Relaxed structures: SnC

The amount of B in SnC was varied, by putting it in place of one C atom (site 2 of 2) in cells of 32 and 8 atoms. In each cell the atoms and the lattice relaxed.

SnC (P63mc), relaxed in MS2 (GPAW):
{"group": "P6_3mc", "cell": {"a": 3.559, "c": 11.635}, "sites": [["C", "2a", 0, 0, 0.4996], ["C", "2b", "1/3", "2/3", 0.75], ["Sn", "2a", 0, 0, 0.3121], ["Sn", "2b", "1/3", "2/3", 0.5622]]}

SnC (P63mc), relaxed in PBE+D3(BJ) (SIESTA):
{"group": "P6_3mc", "cell": {"a": 3.593, "c": 11.756}, "sites": [["C", "2a", 0, 0, 0.4995], ["C", "2b", "1/3", "2/3", 0.7501], ["Sn", "2a", 0, 0, 0.3122], ["Sn", "2b", "1/3", "2/3", 0.5622]]}

B substituting for C (site 2 of 2) in SnC (P63mc), 6.25% B, relaxed in r2SCAN (VASP):
{"group": "P3m1", "cell": {"a": 7.149, "c": 11.737}, "sites": [["B", "1a", 0, 0, 0.4975], ["C", "1a", 0, 0, 0.999], ["C", "1b", "1/3", "2/3", 0.2502], ["C", "1c", "2/3", "1/3", 0.7504], ["C", "3d", 0.0003, 0.5001, 0.9994], ["C", "3d", 0.0006, 0.5003, 0.4998], ["C", "3d", 0.1679, 0.3357, 0.7512], ["C", "3d", 0.335, 0.1675, 0.2476], ["Sn", "1a", 0, 0, 0.3101], ["Sn", "1a", 0, 0, 0.8119], ["Sn", "1b", "1/3", "2/3", 0.0624], ["Sn", "1c", "2/3", "1/3", 0.5628], ["Sn", "3d", 0.0002, 0.5001, 0.8133], ["Sn", "3d", 0.1673, 0.3346, 0.5642], ["Sn", "3d", 0.3341, 0.1671, 0.0616], ["Sn", "3d", 0.5003, 0.0006, 0.3122]]}

B substituting for C (site 2 of 2) in SnC (P63mc), 6.25% B, relaxed in PBE (VASP):
{"group": "P3m1", "cell": {"a": 7.198, "c": 11.818}, "sites": [["B", "1a", 0, 0, 0.4976], ["C", "1a", 0, 0, 0.999], ["C", "1b", "1/3", "2/3", 0.2501], ["C", "1c", "2/3", "1/3", 0.7503], ["C", "3d", 0.0002, 0.5001, 0.9994], ["C", "3d", 0.0007, 0.5003, 0.4997], ["C", "3d", 0.1679, 0.3358, 0.7511], ["C", "3d", 0.3348, 0.1674, 0.2477], ["Sn", "1a", 0, 0, 0.3103], ["Sn", "1a", 0, 0, 0.8119], ["Sn", "1b", "1/3", "2/3", 0.0623], ["Sn", "1c", "2/3", "1/3", 0.5627], ["Sn", "3d", 0.0002, 0.5001, 0.8133], ["Sn", "3d", 0.1672, 0.3345, 0.5641], ["Sn", "3d", 0.3341, 0.1671, 0.0616], ["Sn", "3d", 0.5003, 0.0006, 0.3122]]}

B substituting for C (site 2 of 2) in SnC (P63mc), 6.25% B, relaxed in PBE+D3(BJ) (SIESTA):
{"group": "P3m1", "cell": {"a": 7.197, "c": 11.826}, "sites": [["B", "1a", 0, 0, 0.4974], ["C", "1a", 0, 0, 0.999], ["C", "1b", "1/3", "2/3", 0.2501], ["C", "1c", "2/3", "1/3", 0.7503], ["C", "3d", 0.0002, 0.5001, 0.9992], ["C", "3d", 0.0007, 0.5004, 0.4996], ["C", "3d", 0.1678, 0.3356, 0.7511], ["C", "3d", 0.3347, 0.1674, 0.2477], ["Sn", "1a", 0, 0, 0.3107], ["Sn", "1a", 0, 0, 0.8121], ["Sn", "1b", "1/3", "2/3", 0.0624], ["Sn", "1c", "2/3", "1/3", 0.5627], ["Sn", "3d", 0.0002, 0.5001, 0.8133], ["Sn", "3d", 0.1669, 0.3339, 0.5641], ["Sn", "3d", 0.3342, 0.1671, 0.0617], ["Sn", "3d", 0.5003, 0.0006, 0.3123]]}

B substituting for C (site 2 of 2) in SnC (P63mc), 25% B, relaxed in r2SCAN (VASP):
8
Lattice="1.7917 -3.1034 0 -3.5835 0 0 0 0 -11.9638" pbc="T T T"
C 0 0 -11.95
Sn 0 0 -9.766
C -1.792 -1.034 -9.04
Sn -1.792 -1.034 -6.847
B 0 0 -5.928
Sn 0 0 -3.667
C 0 -2.069 -2.902
Sn 0 -2.069 -0.722

B substituting for C (site 2 of 2) in SnC (P63mc), 25% B, relaxed in PBE (VASP):
8
Lattice="1.8039 -3.1244 0 -3.6078 0 0 0 0 -12.0377" pbc="T T T"
C 0 0 -12.025
Sn 0 0 -9.824
C -1.804 -1.041 -9.093
Sn -1.804 -1.041 -6.884
B 0 0 -5.966
Sn 0 0 -3.694
C 0 -2.083 -2.922
Sn 0 -2.083 -0.728

B substituting for C (site 2 of 2) in SnC (P63mc), 25% B, relaxed in MS2 (GPAW):
8
Lattice="1.7854 -3.0923 0 -3.5707 0 0 0 0 -11.9387" pbc="T T T"
C 0 0 -11.926
Sn 0 0 -9.748
C -1.785 -1.031 -9.023
Sn -1.785 -1.031 -6.84
B 0 0 -5.909
Sn 0 0 -3.654
C 0 -2.062 -2.895
Sn 0 -2.062 -0.721

B substituting for C (site 2 of 2) in SnC (P63mc), 25% B, relaxed in PBE+D3(BJ) (SIESTA):
8
Lattice="1.8024 -3.1219 0 -3.6049 0 0 0 0 -12.044" pbc="T T T"
C 0 0 -12.03
Sn 0 0 -9.829
C -1.802 -1.041 -9.096
Sn -1.802 -1.041 -6.884
B 0 0 -5.966
Sn 0 0 -3.701
C 0 -2.081 -2.926
Sn 0 -2.081 -0.73
